Computed properties of ZnPb2Sn3Te5Se (Cm)

ZnPb2Sn3Te5Se was derived from MgPb2Sn3Te6 (C2/m) by replacing 16.7% of the Te by Se in an ordered pattern, then replacing Mg by Zn.

How was it computed?
r2SCAN: meta-GGA DFT (VASP), gave the structure
HSE06: hybrid DFT (VASP), at the r2SCAN geometry
PBEsol: plane-wave DFT (VASP), relaxed for itself

Computing times, on virtual CPUs of a shared Intel Xeon server
Method | k-points | One run
r2SCAN (VASP) | 8×4×8 | 8.1 min on 16 CPUs
PBEsol (VASP) | 8×4×8 | 3.8 min on 8 CPUs
HSE06 (VASP) | 4×2×4 | 37 min on 16 CPUs
One run is the wall time to compute the 12-atom cell from scratch, at fixed geometry with those k-points, plus any analysis of its bands, orbitals and charges, which differs between methods.

An atom moved by 1.0 Å as the cell relaxed, so its bonds may not be those that it was built with. Spin-orbit coupling is left out of the properties listed below, though the crystal holds Pb and Te.

Where are the atoms?
The crystal is monoclinic (Cm). Its primitive cell in extended XYZ format, in Å:
12
Lattice="0 4.4334 0 -2.4208 0 8.9275 10.1484 -2.2167 -0.3233" pbc="T T T"
Zn -1.374 0 8.294
Sn 8.922 2.217 4.024
Sn 6.405 0 1.293
Sn 1.496 2.217 7.303
Se 3.01 0 0.734
Te 4.374 2.217 8.138
Te 1.767 0 5.212
Te 5.569 2.217 3.584
Te 9.296 0 2.032
Te 8.137 0 6.732
Pb 5.128 0 5.782
Pb 2.574 2.217 2.638

Zn has 1 Se at 2.39 and 2 Te at 2.62 Å.

What does the calculation predict?
Property | Method and value
Band gap (eV) | r2SCAN gives 0.68, HSE06 gives 0.82, PBEsol gives 0.34
Formation energy (eV/atom) | r2SCAN gives −0.369, PBEsol gives −0.300
Volume per atom (Å³) | r2SCAN gives 33.18, PBEsol gives 31.19
Harmonic-mean hole mass (m_e) | PBEsol gives 0.19

In r2SCAN the gap is indirect; the valence edge is mainly Te p and Sn s.

What is known of its stability?
At 0 K, the machine-learned potential PET-MAD-S 1.6 finds no imaginary vibration in a supercell of 48 atoms.